Relaxed structures: SnSi11

One point defect at a time was put into SnSi11: Si vacancy (site 4 of 5); Sn-on-Si antisite (site 5 of 5); F interstitial. The perfect cell has 24 atoms. Its lattice was held, and the atoms relaxed.

SnSi11 (C222), relaxed in AM05 (SIESTA):
{"group": "C222", "cell": {"a": 5.542, "b": 16.615, "c": 5.541}, "sites": [["Si", "2b", 0, 0.5, 0], ["Si", "4g", 0, 0.1705, 0], ["Si", "4h", 0, 0.3325, 0.5], ["Si", "4k", 0.25, 0.25, 0.2576], ["Si", "8l", 0.2364, 0.4113, 0.7659], ["Sn", "2d", 0, 0, 0.5]]}

A neutral Si vacancy (site 4 of 5) in SnSi11 (C222), 24-atom cell, relaxed in r2SCAN (our DFT code):
23
Lattice="5.5339 0 5.5351 -5.5339 0 5.5351 2.767 -8.298 0" pbc="T T T"
Si 1.421 -6.873 1.328
Si 1.783 -1.77 1.253
Sn 0.243 -0.153 2.669
Si 0.12 -5.499 2.819
Si -1.396 -1.433 4.133
Si -1.314 -6.83 4.237
Si 4.228 -6.827 4.236
Si 1.455 -4.089 4.248
Si 3.952 -1.596 4.333
Si -2.816 -5.447 5.471
Si -0.025 -2.751 5.537
Si 5.568 -2.845 5.548
Si -2.734 -0.034 5.487
Si 5.539 -8.28 5.588
Si 2.786 -5.502 5.598
Si 1.194 -6.776 6.849
Si -1.662 -3.89 6.867
Si 1.4 -1.407 6.88
Si 4.209 -4.18 6.99
Si -0.198 -5.369 8.24
Si 2.764 -2.777 8.281
Sn -0.166 -0.026 8.379
Si 1.318 -4.147 9.569

A neutral Si vacancy (site 4 of 5) in SnSi11 (C222), 24-atom cell, relaxed in PBEsol (our DFT code):
23
Lattice="5.5218 0 5.5218 -5.5218 0 5.5218 2.7609 -8.2784 0" pbc="T T T"
Si 1.443 -6.877 1.315
Si 1.84 -1.822 1.257
Sn 0.287 -0.176 2.651
Si 0.176 -5.478 2.827
Si -1.375 -1.431 4.118
Si -1.303 -6.809 4.221
Si 4.22 -6.808 4.235
Si 1.556 -3.995 4.211
Si 3.823 -1.691 4.29
Si -2.811 -5.429 5.448
Si -0.021 -2.758 5.528
Si 5.551 -2.825 5.528
Si -2.723 -0.04 5.472
Si 5.52 -8.274 5.577
Si 2.786 -5.48 5.596
Si 1.162 -6.732 6.831
Si -1.721 -3.831 6.861
Si 1.371 -1.392 6.884
Si 4.226 -4.178 6.984
Si -0.237 -5.33 8.216
Si 2.762 -2.769 8.26
Sn -0.228 -0.033 8.392
Si 1.304 -4.134 9.537

A neutral Si vacancy (site 4 of 5) in SnSi11 (C222), 24-atom cell, relaxed in AM05 (SIESTA):
23
Lattice="5.5421 0 5.5413 -5.5421 0 5.5413 2.7711 -8.3073 0" pbc="T T T"
Si 1.437 -6.898 1.321
Si 1.837 -1.824 1.277
Sn 0.268 -0.171 2.668
Si 0.151 -5.504 2.829
Si -1.391 -1.44 4.14
Si -1.308 -6.832 4.249
Si 4.237 -6.832 4.245
Si 1.526 -4.034 4.217
Si 3.884 -1.666 4.3
Si -2.822 -5.446 5.476
Si -0.024 -2.769 5.547
Si -2.737 -0.042 5.504
Si 5.546 -8.303 5.585
Si 2.793 -5.498 5.604
Si 5.575 -2.835 5.553
Si 1.177 -6.759 6.854
Si -1.716 -3.852 6.895
Si 1.389 -1.403 6.895
Si 4.229 -4.189 7.001
Si -0.226 -5.353 8.245
Si 2.769 -2.78 8.289
Sn -0.196 -0.021 8.405
Si 1.312 -4.149 9.578

A neutral Sn-on-Si antisite (site 5 of 5) in SnSi11 (C222), 24-atom cell, relaxed in r2SCAN (our DFT code):
24
Lattice="5.5339 0 5.5351 -5.5339 0 5.5351 2.767 -8.298 0" pbc="T T T"
Si 1.461 -1.468 1.296
Si 1.385 -6.726 1.385
Si 2.766 -2.816 2.734
Si -0.002 -5.485 2.802
Sn 0.002 0.001 2.768
Si 1.357 -4.105 4.13
Si -1.301 -6.847 4.234
Si 4.141 -6.709 4.156
Si 4.16 -1.589 4.156
Si -1.466 -1.451 4.234
Si -2.732 -5.489 5.532
Si 2.731 -5.431 5.538
Si 5.57 -2.867 5.538
Si -0.035 -2.809 5.532
Si -2.767 0 5.536
Sn 2.767 0 5.532
Si 1.306 -6.83 6.831
Si -1.383 -4.149 6.914
Si 1.382 -1.572 6.92
Si 4.15 -4.149 6.964
Si 0.001 -5.482 8.269
Si 2.769 -2.813 8.337
Sn -0.002 -0.001 8.303
Si 1.41 -4.193 9.665

A neutral Sn-on-Si antisite (site 5 of 5) in SnSi11 (C222), 24-atom cell, relaxed in PBEsol (our DFT code):
24
Lattice="5.5218 0 5.5218 -5.5218 0 5.5218 2.7609 -8.2784 0" pbc="T T T"
Si 1.459 -1.466 1.291
Si 1.382 -6.708 1.38
Si 2.759 -2.81 2.726
Si -0.004 -5.474 2.797
Sn 0.003 0 2.761
Si 4.13 -6.689 4.148
Si 1.353 -4.093 4.118
Si 4.152 -1.589 4.148
Si -1.297 -6.831 4.226
Si -1.464 -1.447 4.226
Si -2.724 -5.475 5.518
Si 2.723 -5.413 5.526
Si 5.56 -2.866 5.526
Si -0.037 -2.803 5.518
Si -2.761 0 5.524
Sn 2.761 0 5.517
Si 1.302 -6.812 6.813
Si -1.38 -4.139 6.898
Si 1.378 -1.57 6.902
Si 4.141 -4.139 6.95
Si 0.002 -5.469 8.248
Si 2.765 -2.804 8.319
Sn -0.003 0 8.283
Si 1.408 -4.185 9.64

A neutral Sn-on-Si antisite (site 5 of 5) in SnSi11 (C222), 24-atom cell, relaxed in AM05 (SIESTA):
24
Lattice="5.5421 0 5.5413 -5.5421 0 5.5413 2.7711 -8.3073 0" pbc="T T T"
Si 1.464 -1.472 1.296
Si 1.388 -6.731 1.386
Si 2.769 -2.82 2.736
Si -0.004 -5.492 2.806
Sn 0.002 0 2.77
Si 1.359 -4.109 4.134
Si -1.302 -6.854 4.24
Si 4.146 -6.713 4.161
Si 4.167 -1.594 4.161
Si -1.469 -1.454 4.24
Si -2.735 -5.494 5.537
Si 2.734 -5.433 5.545
Si 5.58 -2.874 5.545
Si -0.036 -2.813 5.537
Si -2.771 0 5.543
Sn 2.771 0 5.538
Si 1.307 -6.835 6.837
Si -1.386 -4.154 6.922
Si 1.383 -1.576 6.927
Si 4.157 -4.154 6.972
Si 0.002 -5.488 8.278
Si 2.775 -2.815 8.347
Sn -0.002 0 8.312
Si 1.412 -4.199 9.675

A neutral F interstitial in SnSi11 (C222), 24-atom cell, relaxed in r2SCAN (our DFT code):
25
Lattice="5.5339 0 5.5351 -5.5339 0 5.5351 2.767 -8.298 0" pbc="T T T"
Si 1.178 -6.767 1.245
Sn 3.292 -7.725 2.208
Si -0.034 -5.449 2.77
Si 2.744 -2.729 2.767
F -0.275 -1.221 3.28
Si 1.357 -4.099 4.122
Si -1.321 -6.767 4.234
Si 4.065 -1.427 4.223
Si 4.253 -6.77 4.329
Si -1.514 -1.641 4.321
Si 0.16 -8.192 5.386
Si -2.816 -5.431 5.532
Si 2.777 -5.388 5.544
Si 5.539 -2.749 5.519
Si 2.713 -0.035 5.543
Si -0.048 -2.917 5.656
Si -3.884 -1.448 6.635
Si 1.327 -6.752 6.833
Si 1.398 -1.469 6.854
Si -1.445 -4.209 7.05
Si 4.154 -4.064 6.96
Sn 2.757 -8.241 8.304
Si 2.7 -2.773 8.291
Si 0.008 -5.507 8.354
Si 1.355 -4.105 9.647

A neutral F interstitial in SnSi11 (C222), 24-atom cell, relaxed in PBEsol (our DFT code):
25
Lattice="5.5218 0 5.5218 -5.5218 0 5.5218 2.7609 -8.2784 0" pbc="T T T"
Si 1.156 -6.756 1.238
Sn 3.309 -7.685 2.169
Si -0.039 -5.44 2.77
Si 2.731 -2.72 2.763
F -0.231 -1.243 3.264
Si 1.348 -4.088 4.114
Si -1.327 -6.745 4.237
Si 4.054 -1.426 4.212
Si 4.237 -6.755 4.328
Si -1.499 -1.633 4.307
Si 0.174 -8.158 5.363
Si -2.825 -5.416 5.526
Si 2.77 -5.364 5.533
Si 5.527 -2.743 5.506
Si 2.696 -0.049 5.529
Si -0.061 -2.928 5.652
Si -3.854 -1.453 6.597
Si 1.322 -6.724 6.821
Si 1.381 -1.474 6.836
Si 4.148 -4.051 6.947
Si -1.457 -4.212 7.049
Sn 2.749 -8.217 8.286
Si 0.008 -5.497 8.346
Si 2.696 -2.758 8.269
Si 1.354 -4.088 9.624

A neutral F interstitial in SnSi11 (C222), 24-atom cell, relaxed in AM05 (SIESTA):
25
Lattice="5.5421 0 5.5413 -5.5421 0 5.5413 2.7711 -8.3073 0" pbc="T T T"
Si 1.161 -6.771 1.236
Sn 3.321 -7.702 2.175
Si -0.038 -5.457 2.778
Si 2.741 -2.731 2.771
F -0.209 -1.275 3.278
Si 1.353 -4.1 4.129
Si -1.332 -6.767 4.25
Si 4.07 -1.431 4.224
Si 4.254 -6.775 4.343
Si -1.519 -1.645 4.337
Si 0.165 -8.186 5.389
Si -2.833 -5.432 5.544
Si 5.546 -2.753 5.523
Si 2.709 -0.046 5.546
Si 2.777 -5.384 5.552
Si -0.059 -2.935 5.673
Si -3.876 -1.459 6.622
Si 1.324 -6.747 6.845
Si 1.391 -1.477 6.86
Si 4.162 -4.065 6.969
Si -1.459 -4.226 7.072
Sn 2.76 -8.245 8.313
Si 2.707 -2.768 8.298
Si 0.006 -5.516 8.376
Si 1.359 -4.102 9.657
